Crystal record: Mg4Zn2STe5 (P3m1)

Mg4Zn2STe5 was built from Pb4Sn2STe5 (P3m1; itself made from PbTe by substitution) by replacing Pb by Mg, then replacing Sn by Zn.

How was it computed?
The geometry is from r2SCAN (our DFT code, 500 eV cutoff) under symmetry constraints. Values from PBEsol (our DFT code) and the machine-learned potential PET-MAD-S 1.6 follow a separate relaxation.

Computing times, on virtual CPUs of a shared AMD EPYC server
Method | k-points | One run
r2SCAN (our DFT code) | 9×9×2 | 1.8 min on 1 CPU
r2SCAN (VASP) | 9×9×2 | not given
PBEsol (our DFT code) | 9×9×2 | 67 s on 1 CPU
TM (VASP) | 9×9×2 | not given
r2SCAN (our DFT code, second run) | 9×9×2 | 77 s on 1 CPU
HSE03+SOC (our DFT code) | 9×9×2 | 6.2 min on 16 CPUs
HSE06 (our DFT code) | 9×9×2 | 2.5 min on 8 CPUs
PET-MAD-S 1.6 | n/a | under 1 s on 1 CPU
One run is the wall time to compute the 12-atom cell from scratch, at fixed geometry with those k-points, plus any analysis of its bands, orbitals and charges, which differs between methods.

A machine-learned potential finds that this structure, once disturbed, distorts and gains at least 127 meV per atom. The formation energy's elemental references include the S8 molecule. The density of states is a broadened average over interpolated bands, and can be 20% or more from the value at the Fermi level itself.

Where are the atoms?
Trigonal, P3m1 (No. 156), with a = 4.080 Å, c = 20.043 Å
S 1b (1/3, 2/3, 0.6687)
Zn 1c (2/3, 1/3, 0.5939), 1b (1/3, 2/3, 0.9047)
Te 1a (0, 0, 0.9909), 1b (1/3, 2/3, 0.1670), 1c (2/3, 1/3, 0.3415), 1a (0, 0, 0.5179), 1c (2/3, 1/3, 0.8277)
Mg 1c (2/3, 1/3, 0.0772), 1a (0, 0, 0.2517), 1b (1/3, 2/3, 0.4257), 1a (0, 0, 0.7329)

What is known of its stability?
At 0 K, PET-MAD-S 1.6 finds it unstable, with imaginary vibration at the zone centre (down to 84i cm⁻¹).

What does the calculation predict?
Property | Method and value
Formation energy (eV/atom) | r2SCAN gives −0.764, PBEsol gives −0.631, PET-MAD-S 1.6 gives −0.783
Volume per atom (Å³) | r2SCAN gives 24.08, PBEsol gives 23.46, PET-MAD-S 1.6 gives 24.08
Density of states within 0.4 eV of E_F (states/eV per atom) | r2SCAN gives 0.12, PBEsol gives 0.19

It has no band gap in r2SCAN, and the states at the Fermi level are mainly Te p. It has none in HSE03+SOC either.